Monoclinic Ti2Re2S7Te from first principles

Ti2Re2S7Te was built from W2Re2S7Te (Pm; itself made from WS2 by substitution) by replacing W by Ti.

Method
Our DFT code relaxed the cell in r2SCAN+D3(BJ), with our DFT code's soft PAW datasets, plane waves to 500 eV, Gaussian smearing of 0.1 eV. A copy was also relaxed with rVV10 (our DFT code) and the hybrid HSE06+D3(BJ) (our DFT code).

Computing times, on virtual CPUs of a shared AMD EPYC server
Method | k-points | One run
r2SCAN+D3(BJ) (our DFT code) | 5×9×2 | 68 s on 1 CPU
rVV10 (our DFT code) | 5×9×2 | 47 s on 1 CPU
r2SCAN+rVV10 (VASP) | 5×9×2 | not given
HISS (our DFT code) | 3×5×1 | 79 s on 1 CPU
HSE06+D3(BJ) (VASP) | 3×5×1 | not given
HSE06+D3(BJ) (our DFT code) | 5×9×2 | 1.8 min on 4 CPUs
One run is the wall time to compute the 12-atom cell from scratch, at fixed geometry with those k-points, plus any analysis of its bands, orbitals and charges, which differs between methods.

The formation energy's elemental references include the S8 molecule. HSE06+D3(BJ) (our DFT code): In tests on layered crystals, this functional made a layer's own lattice about 1% too small, and put the layers about 3% too close. HSE06+D3(BJ) tends to make a metal's bands too wide and its moments too large, so a GGA is often nearer to measurement. The density of states is a broadened average over interpolated bands, and can be 20% or more from the value at the Fermi level itself.

Structure
The crystal is monoclinic, Pm (No. 6), with a = 5.693 Å, b = 3.170 Å, c = 12.603 Å, β = 90.6°. Its sites are S 1a (0.330, 0, 0.3870), 1b (0.174, 1/2, 0.8589), 1a (0.335, 0, 0.1474), 1b (0.167, 1/2, 0.6222), 1b (0.840, 1/2, 0.3819), 1a (0.662, 0, 0.8617), 1a (0.658, 0, 0.6201); Te 1b (0.842, 1/2, 0.1046); Ti 1b (0.824, 1/2, 0.7408), 1a (0.660, 0, 0.2703); Re 1a (0.337, 0, 0.7403), 1b (0.171, 1/2, 0.2648).

Properties
Method | Formation energy (eV/atom) | Volume per atom (Å³) | Bulk modulus (GPa) | Density of states within 0.4 eV of E_F (states/eV per atom)
r2SCAN+D3(BJ) | −1.003 | 18.95 | 51 | 0.28
rVV10 | −0.890 | 19.67 | 50 | 0.33
HSE06+D3(BJ) | −1.023 | 17.60 | n/a | 0.20

It has no band gap in r2SCAN+D3(BJ), and the states at the Fermi level are mainly Ti d, Re d and S p. It has none in HSE06+D3(BJ) either.

Stability
At 0 K, rVV10 finds no imaginary vibration at the zone centre.